Relaxed structures: Sr2Pd4CuSn3

In Sr2Pd4CuSn3, one Pd atom in 16 (site 1 of 3) was replaced by In or Pt. All runs used one cell of 40 atoms, in which the atoms and the lattice relaxed.

Sr2Pd4CuSn3 (P-4m2), relaxed in r2SCAN:
{"group": "P-4m2", "cell": {"a": 4.539, "c": 10.772}, "sites": [["Cu", "1c", 0.5, 0.5, 0.5], ["Pd", "1a", 0, 0, 0], ["Pd", "1b", 0.5, 0.5, 0], ["Pd", "2g", 0, 0.5, 0.6253], ["Sn", "1d", 0, 0, 0.5], ["Sn", "2g", 0, 0.5, 0.8717], ["Sr", "2g", 0, 0.5, 0.2567]]}

Sr2Pd4CuSn3 (P-4m2), relaxed in PBEsol:
{"group": "P-4m2", "cell": {"a": 4.483, "c": 10.765}, "sites": [["Cu", "1c", 0.5, 0.5, 0.5], ["Pd", "1a", 0, 0, 0], ["Pd", "1b", 0.5, 0.5, 0], ["Pd", "2g", 0, 0.5, 0.6265], ["Sn", "1d", 0, 0, 0.5], ["Sn", "2g", 0, 0.5, 0.8706], ["Sr", "2g", 0, 0.5, 0.2575]]}

Sr2Pd4CuSn3 (P-4m2), relaxed in r2SCAN+D3(BJ)-ATM:
{"group": "P-4m2", "cell": {"a": 4.513, "c": 10.762}, "sites": [["Cu", "1c", 0.5, 0.5, 0.5], ["Pd", "1a", 0, 0, 0], ["Pd", "1b", 0.5, 0.5, 0], ["Pd", "2g", 0, 0.5, 0.6258], ["Sn", "1d", 0, 0, 0.5], ["Sn", "2g", 0, 0.5, 0.8711], ["Sr", "2g", 0, 0.5, 0.2569]]}

Sr2Pd4CuSn3 (P-4m2), relaxed in HSEsol:
{"group": "P-4m2", "cell": {"a": 4.512, "c": 10.618}, "sites": [["Cu", "1c", 0.5, 0.5, 0.5], ["Pd", "1a", 0, 0, 0], ["Pd", "1b", 0.5, 0.5, 0], ["Pd", "2g", 0, 0.5, 0.6263], ["Sn", "1d", 0, 0, 0.5], ["Sn", "2g", 0, 0.5, 0.8732], ["Sr", "2g", 0, 0.5, 0.2563]]}

Sr2Pd4CuSn3 (P-4m2), relaxed in HSE06:
{"group": "P-4m2", "cell": {"a": 4.595, "c": 10.612}, "sites": [["Cu", "1c", 0.5, 0.5, 0.5], ["Pd", "1a", 0, 0, 0], ["Pd", "1b", 0.5, 0.5, 0], ["Pd", "2g", 0, 0.5, 0.6256], ["Sn", "1d", 0, 0, 0.5], ["Sn", "2g", 0, 0.5, 0.8749], ["Sr", "2g", 0, 0.5, 0.2551]]}

In substituting for Pd (site 1 of 3) in Sr2Pd4CuSn3 (P-4m2), 1 in 16, relaxed in r2SCAN:
{"group": "I-4m2", "cell": {"a": 9.105, "c": 21.675}, "sites": [["Cu", "8h", 0.2472, 0.2528, 0.25], ["In", "2a", 0, 0, 0], ["Pd", "2b", 0, 0, 0.5], ["Pd", "4f", 0, 0.5, 0.0012], ["Pd", "8g", 0.2476, 0.2476, 0], ["Pd", "8i", 0, 0.2493, 0.809], ["Pd", "8i", 0, 0.2513, 0.3136], ["Sn", "2c", 0, 0.5, 0.25], ["Sn", "2d", 0, 0.5, 0.75], ["Sn", "4e", 0, 0, 0.2515], ["Sn", "8i", 0, 0.2503, 0.4369], ["Sn", "8i", 0, 0.2643, 0.9301], ["Sr", "8i", 0, 0.2452, 0.6289], ["Sr", "8i", 0, 0.2498, 0.1295]]}

In substituting for Pd (site 1 of 3) in Sr2Pd4CuSn3 (P-4m2), 1 in 16, relaxed in PBEsol:
{"group": "I-4m2", "cell": {"a": 8.98, "c": 21.702}, "sites": [["Cu", "8h", 0.2473, 0.2527, 0.25], ["In", "2a", 0, 0, 0], ["Pd", "2b", 0, 0, 0.5], ["Pd", "4f", 0, 0.5, 0.0016], ["Pd", "8g", 0.2476, 0.2476, 0], ["Pd", "8i", 0, 0.2492, 0.8099], ["Pd", "8i", 0, 0.2514, 0.3143], ["Sn", "2c", 0, 0.5, 0.25], ["Sn", "2d", 0, 0.5, 0.75], ["Sn", "4e", 0, 0, 0.2516], ["Sn", "8i", 0, 0.25, 0.4361], ["Sn", "8i", 0, 0.2652, 0.9298], ["Sr", "8i", 0, 0.2451, 0.6295], ["Sr", "8i", 0, 0.2493, 0.1299]]}

In substituting for Pd (site 1 of 3) in Sr2Pd4CuSn3 (P-4m2), 1 in 16, relaxed in r2SCAN+D3(BJ)-ATM:
{"group": "I-4m2", "cell": {"a": 9.049, "c": 21.662}, "sites": [["Cu", "8h", 0.2472, 0.2528, 0.25], ["In", "2a", 0, 0, 0], ["Pd", "2b", 0, 0, 0.5], ["Pd", "4f", 0, 0.5, 0.0013], ["Pd", "8g", 0.2475, 0.2475, 0], ["Pd", "8i", 0, 0.2492, 0.8093], ["Pd", "8i", 0, 0.2514, 0.3139], ["Sn", "2c", 0, 0.5, 0.25], ["Sn", "2d", 0, 0.5, 0.75], ["Sn", "4e", 0, 0, 0.2516], ["Sn", "8i", 0, 0.2503, 0.4366], ["Sn", "8i", 0, 0.2644, 0.9299], ["Sr", "8i", 0, 0.2452, 0.629], ["Sr", "8i", 0, 0.2496, 0.1296]]}

In substituting for Pd (site 1 of 3) in Sr2Pd4CuSn3 (P-4m2), 1 in 16, relaxed in HSEsol:
{"group": "I-4m2", "cell": {"a": 9.044, "c": 21.383}, "sites": [["Cu", "8h", 0.2465, 0.2535, 0.25], ["In", "2a", 0, 0, 0], ["Pd", "2b", 0, 0, 0.5], ["Pd", "4f", 0, 0.5, 0.0009], ["Pd", "8g", 0.2468, 0.2468, 0], ["Pd", "8i", 0, 0.2489, 0.8089], ["Pd", "8i", 0, 0.2517, 0.3146], ["Sn", "2c", 0, 0.5, 0.25], ["Sn", "2d", 0, 0.5, 0.75], ["Sn", "4e", 0, 0, 0.2521], ["Sn", "8i", 0, 0.2503, 0.4381], ["Sn", "8i", 0, 0.2646, 0.9302], ["Sr", "8i", 0, 0.2451, 0.6284], ["Sr", "8i", 0, 0.2498, 0.1294]]}

In substituting for Pd (site 1 of 3) in Sr2Pd4CuSn3 (P-4m2), 1 in 16, relaxed in HSE06:
{"group": "I-4m2", "cell": {"a": 9.172, "c": 21.535}, "sites": [["Cu", "8h", 0.2463, 0.2537, 0.25], ["In", "2a", 0, 0, 0], ["Pd", "2b", 0, 0, 0.5], ["Pd", "4f", 0, 0.5, 0.0008], ["Pd", "8g", 0.2467, 0.2467, 0], ["Pd", "8i", 0, 0.249, 0.8088], ["Pd", "8i", 0, 0.2516, 0.3148], ["Sn", "2c", 0, 0.5, 0.25], ["Sn", "2d", 0, 0.5, 0.75], ["Sn", "4e", 0, 0, 0.252], ["Sn", "8i", 0, 0.2504, 0.4388], ["Sn", "8i", 0, 0.2646, 0.9305], ["Sr", "8i", 0, 0.245, 0.6281], ["Sr", "8i", 0, 0.2501, 0.1291]]}

Pt substituting for Pd (site 1 of 3) in Sr2Pd4CuSn3 (P-4m2), 1 in 16, relaxed in r2SCAN:
{"group": "I-4m2", "cell": {"a": 9.079, "c": 21.54}, "sites": [["Cu", "8h", 0.2499, 0.2501, 0.25], ["Pd", "2b", 0, 0, 0.5], ["Pd", "4f", 0, 0.5, 0.0004], ["Pd", "8g", 0.2495, 0.2495, 0.5], ["Pd", "8i", 0, 0.2499, 0.8126], ["Pd", "8i", 0, 0.25, 0.3126], ["Pt", "2a", 0, 0, 0], ["Sn", "2c", 0, 0.5, 0.25], ["Sn", "2d", 0, 0.5, 0.75], ["Sn", "4e", 0, 0, 0.25], ["Sn", "8i", 0, 0.2498, 0.9359], ["Sn", "8i", 0, 0.2499, 0.4357], ["Sr", "8i", 0, 0.2495, 0.1281], ["Sr", "8i", 0, 0.2501, 0.6284]]}

Pt substituting for Pd (site 1 of 3) in Sr2Pd4CuSn3 (P-4m2), 1 in 16, relaxed in PBEsol:
{"group": "I-4m2", "cell": {"a": 8.968, "c": 21.522}, "sites": [["Cu", "8h", 0.2497, 0.2503, 0.25], ["Pd", "2b", 0, 0, 0.5], ["Pd", "4f", 0, 0.5, 0.0002], ["Pd", "8g", 0.2499, 0.2499, 0], ["Pd", "8i", 0, 0.2498, 0.813], ["Pd", "8i", 0, 0.2501, 0.3133], ["Pt", "2a", 0, 0, 0], ["Sn", "2c", 0, 0.5, 0.25], ["Sn", "2d", 0, 0.5, 0.75], ["Sn", "4e", 0, 0, 0.2502], ["Sn", "8i", 0, 0.2499, 0.4353], ["Sn", "8i", 0, 0.2503, 0.935], ["Sr", "8i", 0, 0.2496, 0.1284], ["Sr", "8i", 0, 0.2499, 0.6288]]}

Pt substituting for Pd (site 1 of 3) in Sr2Pd4CuSn3 (P-4m2), 1 in 16, relaxed in r2SCAN+D3(BJ)-ATM:
{"group": "I-4m2", "cell": {"a": 9.029, "c": 21.503}, "sites": [["Cu", "8h", 0.2497, 0.2503, 0.25], ["Pd", "2b", 0, 0, 0.5], ["Pd", "4f", 0, 0.5, 0.0002], ["Pd", "8g", 0.25, 0.25, 0.5], ["Pd", "8i", 0, 0.2498, 0.8127], ["Pd", "8i", 0, 0.2501, 0.3129], ["Pt", "2a", 0, 0, 0], ["Sn", "2c", 0, 0.5, 0.25], ["Sn", "2d", 0, 0.5, 0.75], ["Sn", "4e", 0, 0, 0.2502], ["Sn", "8i", 0, 0.2499, 0.9354], ["Sn", "8i", 0, 0.2499, 0.4356], ["Sr", "8i", 0, 0.2496, 0.1282], ["Sr", "8i", 0, 0.25, 0.6284]]}

Pt substituting for Pd (site 1 of 3) in Sr2Pd4CuSn3 (P-4m2), 1 in 16, relaxed in HSEsol:
{"group": "I-4m2", "cell": {"a": 9.023, "c": 21.241}, "sites": [["Cu", "8h", 0.2492, 0.2508, 0.25], ["Pd", "2b", 0, 0, 0.5], ["Pd", "4f", 0, 0.5, 0.5003], ["Pd", "8g", 0.2488, 0.2488, 0], ["Pd", "8i", 0, 0.2497, 0.8126], ["Pd", "8i", 0, 0.2503, 0.3136], ["Pt", "2a", 0, 0, 0], ["Sn", "2c", 0, 0.5, 0.25], ["Sn", "2d", 0, 0.5, 0.75], ["Sn", "4e", 0, 0, 0.2505], ["Sn", "8i", 0, 0.2497, 0.936], ["Sn", "8i", 0, 0.2499, 0.4371], ["Sr", "8i", 0, 0.2498, 0.128], ["Sr", "8i", 0, 0.2499, 0.6281]]}

Pt substituting for Pd (site 1 of 3) in Sr2Pd4CuSn3 (P-4m2), 1 in 16, relaxed in HSE06:
{"group": "I-4m2", "cell": {"a": 9.167, "c": 21.314}, "sites": [["Cu", "8h", 0.2492, 0.2508, 0.25], ["Pd", "2b", 0, 0, 0.5], ["Pd", "4f", 0, 0.5, 0.5003], ["Pd", "8g", 0.2489, 0.2489, 0], ["Pd", "8i", 0, 0.2497, 0.8125], ["Pd", "8i", 0, 0.2503, 0.3135], ["Pt", "2a", 0, 0, 0], ["Sn", "2c", 0, 0.5, 0.25], ["Sn", "2d", 0, 0.5, 0.75], ["Sn", "4e", 0, 0, 0.2505], ["Sn", "8i", 0, 0.2493, 0.9367], ["Sn", "8i", 0, 0.2498, 0.4378], ["Sr", "8i", 0, 0.2498, 0.1275], ["Sr", "8i", 0, 0.25, 0.6276]]}
